Relaxed structures: Sn7Si

In Sn7Si, one Si atom in 4 was replaced by C, P or Sb. All runs used one cell of 32 atoms, in which the atoms and the lattice relaxed.

C substituting for Si in Sn7Si (P-43m), 1 in 4, relaxed in PBEsol (Quantum ESPRESSO):
{"group": "I-43m", "cell": {"a": 12.659}, "sites": [["C", "2a", 0, 0, 0], ["Si", "6b", 0, 0, 0.5], ["Sn", "8c", 0.1039, 0.1039, 0.8961], ["Sn", "24g", 0.0002, 0.2446, 0.7554], ["Sn", "24g", 0.1187, 0.3781, 0.6219]]}

P substituting for Si in Sn7Si (P-43m), 1 in 4, relaxed in PBEsol (Quantum ESPRESSO):
{"group": "I-43m", "cell": {"a": 12.807}, "sites": [["P", "2a", 0, 0, 0], ["Si", "6b", 0, 0, 0.5], ["Sn", "8c", 0.1199, 0.1199, 0.8801], ["Sn", "24g", 0.0019, 0.2498, 0.2498], ["Sn", "24g", 0.1186, 0.3802, 0.6198]]}

Sb substituting for Si in Sn7Si (P-43m), 1 in 4, relaxed in PBEsol (Quantum ESPRESSO):
{"group": "I-43m", "cell": {"a": 12.878}, "sites": [["Sb", "2a", 0, 0, 0], ["Si", "6b", 0, 0, 0.5], ["Sn", "8c", 0.1298, 0.1298, 0.8702], ["Sn", "24g", 0.002, 0.2528, 0.2528], ["Sn", "24g", 0.1183, 0.1183, 0.3811]]}
